Sr2TiPbO6 (C2/m)

Sr2TiPbO6 was built from Sr2TiSnO6 (C2/m) by replacing Sn by Pb.

We optimised the atoms and lattice with plane-wave HSE06 in our DFT code, keeping the symmetry. We then ran PBEsol+U (VASP; U = 3 eV on Ti d) on the result. For comparison we relaxed it with r2SCAN (our DFT code).

Computing times, on virtual CPUs of a shared AMD EPYC server
Method | k-points | One run
HSE06 (our DFT code) | 6×6×6 | 60 s on 4 CPUs
r2SCAN (our DFT code) | 6×6×6 | 51 s on 1 CPU
PBEsol+U (VASP) | 6×6×6 | not given
r2SCAN (our DFT code, second run) | 6×6×6 | 41 s on 1 CPU
HISS (our DFT code) | 3×3×3 | 43 s on 1 CPU
One run is the wall time to compute the 10-atom cell from scratch, at fixed geometry with those k-points, plus any analysis of its bands, orbitals and charges, which differs between methods. Semilocal runs correct the energies, forces and stresses of HISS (our DFT code) for a coarse k-mesh, and a single run's time leaves them out.

Spin-orbit coupling is left out of the properties listed below, though the crystal holds Pb.

The crystal is monoclinic (C2/m). Its primitive cell in POSCAR format:
Sr2TiPbO6
1.0
4.9171 -2.8491 -0.0023
4.9171 2.8491 -0.0023
-3.3157 0 4.6866
O Ti Sr Pb
6 1 2 1
Direct
0.238 0.238 0.3113
0.762 0.762 0.6887
0.8002 0.2801 0.8027
0.1998 0.7199 0.1973
0.7199 0.1998 0.1973
0.2801 0.8002 0.8027
0 0 0
0.2512 0.2512 0.7593
0.7488 0.7488 0.2407
0.5 0.5 0.5

Sr has 5 O at 2.50 to 2.61 Å; Ti has 6 O at 1.96 Å; Pb has 6 O at 2.14 Å.

Method | Band gap (eV) | Formation energy (eV/atom) | Volume per atom (Å³) | Harmonic-mean electron mass (m_e)
HSE06 | 3.21 | −2.459 | 13.13 | n/a
r2SCAN | 2.11 | −2.661 | 13.27 | 0.394
PBEsol+U | 1.85 | n/a | n/a | n/a

The hybrid HISS in our DFT code disagrees on the band gap, giving 4.13 eV.

At 0 K, PBEsol in our DFT code finds it unstable, with imaginary vibration at the zone centre (down to 70i cm⁻¹), though the hybrid HISS in our DFT code finds no imaginary vibration at the zone centre.